Relaxed structures: HfSiO4

In HfSiO4, a fraction x of the Si atoms was replaced by Ti. Every composition used one cell of 12 atoms with 2 of these sites, and the atoms and the lattice relaxed.

HfSiO4 (I41/amd), relaxed in r2SCAN (VASP):
{"group": "I4_1/amd", "origin": 2, "cell": {"a": 6.556, "c": 5.966}, "sites": [["Hf", "4b", 0, 0.25, 0.375], ["O", "16h", 0, 0.0648, 0.6943], ["Si", "4a", 0, 0.25, 0.875]]}

HfSiO4 (I41/amd), relaxed in vdW-DF3-opt2 (Quantum ESPRESSO):
{"group": "I4_1/amd", "origin": 2, "cell": {"a": 6.58, "c": 6.001}, "sites": [["Hf", "4b", 0, 0.25, 0.375], ["O", "16h", 0, 0.0648, 0.6936], ["Si", "4a", 0, 0.25, 0.875]]}

Hf2TiSiO8 (I-4m2), relaxed in r2SCAN (VASP):
{"group": "I-4m2", "cell": {"a": 6.651, "c": 6.172}, "sites": [["Hf", "2a", 0, 0, 0], ["Hf", "2c", 0, 0.5, 0.25], ["O", "8i", 0, 0.1935, 0.2985], ["O", "8i", 0, 0.3159, 0.9256], ["Si", "2d", 0, 0.5, 0.75], ["Ti", "2b", 0, 0, 0.5]]}

Hf2TiSiO8 (I-4m2), relaxed in vdW-DF3-opt2 (Quantum ESPRESSO):
{"group": "I-4m2", "cell": {"a": 6.675, "c": 6.19}, "sites": [["Hf", "2a", 0, 0, 0], ["Hf", "2c", 0, 0.5, 0.25], ["O", "8i", 0, 0.1934, 0.2994], ["O", "8i", 0, 0.3158, 0.9266], ["Si", "2d", 0, 0.5, 0.75], ["Ti", "2b", 0, 0, 0.5]]}

HfTiO4 (I41/amd), relaxed in r2SCAN (VASP):
{"group": "I4_1/amd", "origin": 2, "cell": {"a": 6.735, "c": 6.382}, "sites": [["Hf", "4b", 0, 0.25, 0.375], ["O", "16h", 0, 0.0551, 0.6818], ["Ti", "4a", 0, 0.25, 0.875]]}
